Crystal record: ScIn4GaN6 (P3m1)

The starting structure is that of InN (P6_3mc), with 1/6 of the In replaced by Sc and 1/6 of the In replaced by Ga in one ordered arrangement.

LDA: plane-wave DFT (VASP), gave the structure
SevenNet-0: machine-learned potential, relaxed for itself
SCAN: meta-GGA DFT (VASP), at the LDA geometry

Computing times, on virtual CPUs of a shared server
Method | k-points | One run
LDA (VASP) | 9×9×2 | 3.1 min on 1 CPU
SCAN (VASP) | 9×9×2 | 30 min on 1 CPU
SevenNet-0 | n/a | under 1 s on 1 CPU
One run is the wall time to compute the 12-atom cell from scratch, at fixed geometry with those k-points, plus any analysis of its bands, orbitals and charges, which differs between methods.

Band gap (eV): LDA gives 0.46, SCAN gives 0.69
Formation energy (eV/atom): LDA gives −0.553, SevenNet-0 gives −0.305
Volume per atom (Å³): LDA gives 14.22, SevenNet-0 gives 15.10
Bulk modulus (GPa): SevenNet-0 gives 124
Harmonic-mean electron mass (m_e): LDA gives 0.107, SCAN gives 0.130
Harmonic-mean hole mass (m_e): LDA gives 0.29, SCAN gives 0.36

In LDA the gap is direct; the valence edge is mainly N p; the conduction edge is mainly N s and In s. The tight-binding model GFN1-xTB has no result, as it failed a test of convergence.

At 0 K, SevenNet-0 finds no imaginary vibration in a supercell of 48 atoms.

data_ScIn4GaN6
_symmetry_space_group_name_H-M 'P3m1'
_symmetry_Int_Tables_number 156
_cell_length_a 3.453
_cell_length_b 3.453
_cell_length_c 16.529
_cell_angle_alpha 90
_cell_angle_beta 90
_cell_angle_gamma 120
loop_
_atom_site_label
_atom_site_fract_x
_atom_site_fract_y
_atom_site_fract_z
N1 0 0 0.7058
N2 0.3333 0.6667 0.8791
N3 0 0 0.3576
N4 0.3333 0.6667 0.5325
N5 0 0 0.053
N6 0.3333 0.6667 0.2112
Sc1 0 0 0.1782
Ga1 0.3333 0.6667 0.3264
In1 0 0 0.8358
In2 0.3333 0.6667 0.0091
In3 0 0 0.4889
In4 0.3333 0.6667 0.6624